Computed properties of LaCo4Si (Cmmm)

This crystal was derived from LaNi4Si (Cmmm) by replacing Ni by Co.

GPAW relaxed the cell in PBEsol, with GPAW's PBE PAW data sets, plane waves to 650 eV, Gaussian smearing of 0.1 eV. That geometry also served for r2SCAN (VASP). A copy was also relaxed with the machine-learned potential MACE-MPA-0.

Computing times, on virtual CPUs of a shared Intel Xeon server
Method | k-points | One run
PBEsol (GPAW) | 8×8×9 | 2.7 min on 8 CPUs
r2SCAN (VASP) | 8×8×9 | not given
MACE-MPA-0 | n/a | under 1 s on 1 CPU
One run is the wall time to compute the 6-atom cell from scratch, at fixed geometry with those k-points, plus any analysis of its bands, orbitals and charges, which differs between methods.

Optical values are for the mean permittivity over polarisations, from direct transitions, broadened by 0.1 eV or more, and lack excitons, local fields and phonons. They have a k-mesh of their own (14×14×14), which can leave them a few per cent off. Free electrons have Gaussian fillings of 0.2 eV here, and an assumed damping of 0.1 eV. In tests on known metals, the reflectance of orange or red light was typically 5 points off, but up to 30 in coloured ones such as copper and gold. In tests on known crystals, the index and extinction at 193 nm were typically 0.1 off, and at times 0.6. Bulk LaCo4Si was computed with parallel spins. At its relaxed geometry under PBEsol, one antiparallel start ends about 40 meV per magnetic atom higher, and no other order was tried.

data_LaCo4Si
_symmetry_space_group_name_H-M 'Cmmm'
_symmetry_Int_Tables_number 65
_cell_length_a 5.054
_cell_length_b 8.214
_cell_length_c 3.954
_cell_angle_alpha 90
_cell_angle_beta 90
_cell_angle_gamma 90
loop_
_atom_site_label
_atom_site_fract_x
_atom_site_fract_y
_atom_site_fract_z
Si1 0 0.5 0.5
Co1 0.25 0.25 0.5
Co2 0 0.3323 0
La1 0 0 0

Property | Method and value
Formation energy (eV/atom) | PBEsol gives −0.276, MACE-MPA-0 gives −0.276
Spin moment per atom (μB) | PBEsol gives 0.49, r2SCAN gives 0.80
Volume per atom (Å³) | PBEsol gives 13.68, MACE-MPA-0 gives 14.37
Reflectance at 589 nm (%) | PBEsol gives 58.1
Refractive index at 589 nm | PBEsol gives 2.66
Extinction coefficient at 193 nm | PBEsol gives 1.88
Bulk modulus (GPa) | MACE-MPA-0 gives 128

It has no band gap in PBEsol, and the states at the Fermi level are mainly Co d.

At 0 K, MACE-MPA-0 finds no imaginary vibration in a supercell of 48 atoms.